Computed properties of Ba2AgO4 (I4/mmm)

The starting structure is a calculated one from the Alexandria database (agm001074148).

Method
Our DFT code relaxed the cell in r2SCAN, with our DFT code's soft PAW datasets, plane waves to 500 eV, Gaussian smearing of 0.1 eV. A copy was also relaxed with the hybrid HSE06 (our DFT code).

Computing times, on virtual CPUs of a shared AMD EPYC server
Method | k-points | One run
r2SCAN (our DFT code) | 10×10×10 | 55 s on 1 CPU
r2SCAN+D4 (VASP) | 10×10×10 | not given
HSE06 (our DFT code) | 8×8×8 | 45 s on 6 CPUs
One run is the wall time to compute the 7-atom cell from scratch, at fixed geometry with those k-points, plus any analysis of its bands, orbitals and charges, which differs between methods.

The resistivity is only the part that phonons cause in a perfect, ordered crystal, by the Boltzmann equation with harmonic phonons and no thermal expansion. In tests, half of 74 compounds measured 1.1 to 2 times r2SCAN's value, or 1.2 to 2.1 times PBEsol's, in part from their defects. A quarter measured more, carbides often several times as much, and a few about a third less than was computed. Oxides are less sure: in IrO₂, both functionals give only about a quarter of a clean crystal's value. The mean over directions is the inverse of the mean conductivity, and is near a polycrystal's value. HSE06 tends to make a metal's bands too wide and its moments too large, so a GGA is often nearer to measurement.

Structure
data_Ba2AgO4
_symmetry_space_group_name_H-M 'I4/mmm'
_symmetry_Int_Tables_number 139
_cell_length_a 4.16
_cell_length_b 4.16
_cell_length_c 13.055
_cell_angle_alpha 90
_cell_angle_beta 90
_cell_angle_gamma 90
loop_
_atom_site_label
_atom_site_fract_x
_atom_site_fract_y
_atom_site_fract_z
O1 0 0.5 0
O2 0 0 0.1568
Ag1 0 0 0
Ba1 0 0 0.3579

Properties
Property | Method and value
Formation energy (eV/atom) | r2SCAN gives −1.779, HSE06 gives −1.455
Volume per atom (Å³) | r2SCAN gives 16.14, HSE06 gives 16.03
Resistivity from phonons at 300 K (mean over directions), in μΩ cm | r2SCAN gives 28.0
Bulk modulus (GPa) | HSE06 gives 99

It has no band gap in r2SCAN, and the states at the Fermi level are mainly O p. It has none in HSE06 either. r2SCAN+SOC in our DFT code has no result, as its electronic state failed the program's own checks.

Stability
At 0 K, r2SCAN finds no imaginary vibration in a supercell of 189 atoms.